BeMgSnSiP4 (I-4)

BeMgSnSiP4 was modelled from BeCdSn2P4 (I-4) by replacing 50% of the Sn by Si in an ordered pattern, then replacing Cd by Mg.

Method
Structure relaxed by r2SCAN in our DFT code. Also run on that structure: the hybrid HSE06 (our DFT code). Relaxed separately: PBEsol (our DFT code) and the machine-learned potential PET-MAD-S 1.6.

Computing times, on virtual CPUs of a shared AMD EPYC server
Method | k-points | One run
r2SCAN (our DFT code) | 6×6×6 | 59 s on 1 CPU
PBEsol (our DFT code) | 6×6×6 | 38 s on 1 CPU
GLLB-SC (GPAW) | 6×6×6 | not given
MGGAC (VASP) | 6×6×6 | not given
HISS (our DFT code) | 4×4×4 | 63 s on 1 CPU
HSE06 (our DFT code) | 4×4×4 | 61 s on 1 CPU
PET-MAD-S 1.6 | n/a | under 1 s on 1 CPU
One run is the wall time to compute the 8-atom cell from scratch, at fixed geometry with those k-points, plus any analysis of its bands, orbitals and charges, which differs between methods.

The formation energy's elemental references include orthorhombic P.

Properties
Property | r2SCAN | HSE06 | PBEsol | PET-MAD-S 1.6
Band gap (eV) | 1.35 | 1.80 | 0.91 | n/a
Formation energy (eV/atom) | −0.356 | n/a | −0.270 | −0.354
Volume per atom (Å³) | 20.54 | n/a | 20.29 | 20.61
Mean static permittivity | 11.0 | n/a | 12.4 | n/a
Bulk modulus (GPa) | n/a | n/a | 76 | 72
Harmonic-mean electron mass (m_e) | 0.310 | n/a | 0.291 | n/a
Harmonic-mean hole mass (m_e) | 0.33 | n/a | 0.30 | n/a

In r2SCAN the gap is indirect; the valence edge is mainly P p; the conduction edge is mainly P p and Sn s.

Stability
At 0 K, r2SCAN finds no imaginary vibration at the zone centre.

Structure
The crystal is tetragonal (I-4). Its primitive cell in extended XYZ format, in Å:
8
Lattice="-2.7184 2.7184 5.5585 2.7184 -2.7184 5.5585 2.7184 2.7184 -5.5585" pbc="T T T"
Be 0 0 0
P 1.335 4.079 -1.193
P 1.361 1.383 6.752
P 1.383 -1.361 4.365
P 1.357 1.335 1.193
Mg 2.718 0 2.779
Si 0 0 5.558
Sn 0 2.718 2.779

Mg has 4 P at 2.48 Å; Be has 4 P at 2.25 Å; Si has 4 P at 2.28 Å.